Crystal record: Zr3CuPtNiAl3 (P-6)

Zr3CuPtNiAl3 was built from Zr3CoPtNiAl3 (P-6) by replacing Co by Cu.

How was it computed?
We optimised the atoms and lattice with plane-wave r2SCAN in our DFT code, keeping the symmetry. For comparison we relaxed it with PBEsol (our DFT code).

Computing times, on virtual CPUs of a shared AMD EPYC server
Method | k-points | One run
r2SCAN (our DFT code) | 6×6×10 | 76 s on 1 CPU
PBEsol (our DFT code) | 6×6×10 | 52 s on 1 CPU
SCAN+rVV10 (VASP) | 6×6×10 | not given
r2SCAN+rVV10 (VASP) | 6×6×10 | not given
HSE06 (our DFT code) | 6×6×10 | 2 min on 8 CPUs
HSEsol+SOC (our DFT code) | 6×6×10 | 4.8 min on 16 CPUs
One run is the wall time to compute the 9-atom cell from scratch, at fixed geometry with those k-points, plus any analysis of its bands, orbitals and charges, which differs between methods.

The properties listed below are for a state with no moment on Ni. The resistivity is only the part that phonons cause in a perfect, ordered crystal, by the Boltzmann equation with harmonic phonons and no thermal expansion. In tests, half of 74 compounds measured 1.1 to 2 times r2SCAN's value, or 1.2 to 2.1 times PBEsol's, in part from their defects. A quarter measured more, carbides often several times as much, and a few about a third less than was computed. Spin-orbit coupling is left out, and can matter with Pt: in tests with Ta, W, Re, Ir and Pt, leaving it out put the resistivity 4 to 36% low. The mean over directions is the inverse of the mean conductivity, and is near a polycrystal's value.

Where are the atoms?
The crystal is hexagonal (P-6). Its primitive cell in extended XYZ format, in Å:
9
Lattice="6.6649 0 0 -3.3324 5.772 0 0 0 3.9045" pbc="T T T"
Al -0.812 5.226 1.952
Al -0.788 2.456 1.952
Al 1.599 3.862 1.952
Cu 0 0 1.952
Ni 0 3.848 0
Zr 3.942 3.875 0
Zr 1.338 1.477 0
Zr 4.717 0.421 0
Pt 3.332 1.924 1.952

What does the calculation predict?
Formation energy (eV/atom): r2SCAN gives −0.783, PBEsol gives −0.733
Volume per atom (Å³): r2SCAN gives 16.69, PBEsol gives 16.40
Resistivity from phonons at 300 K (mean over directions), in μΩ cm: r2SCAN gives 53, PBEsol gives 58
Bulk modulus (GPa): PBEsol gives 148

It has no band gap in r2SCAN. It has none in HSE06 or HSEsol+SOC either.

What is known of its stability?
At 0 K, r2SCAN finds no imaginary vibration in a supercell of 144 atoms.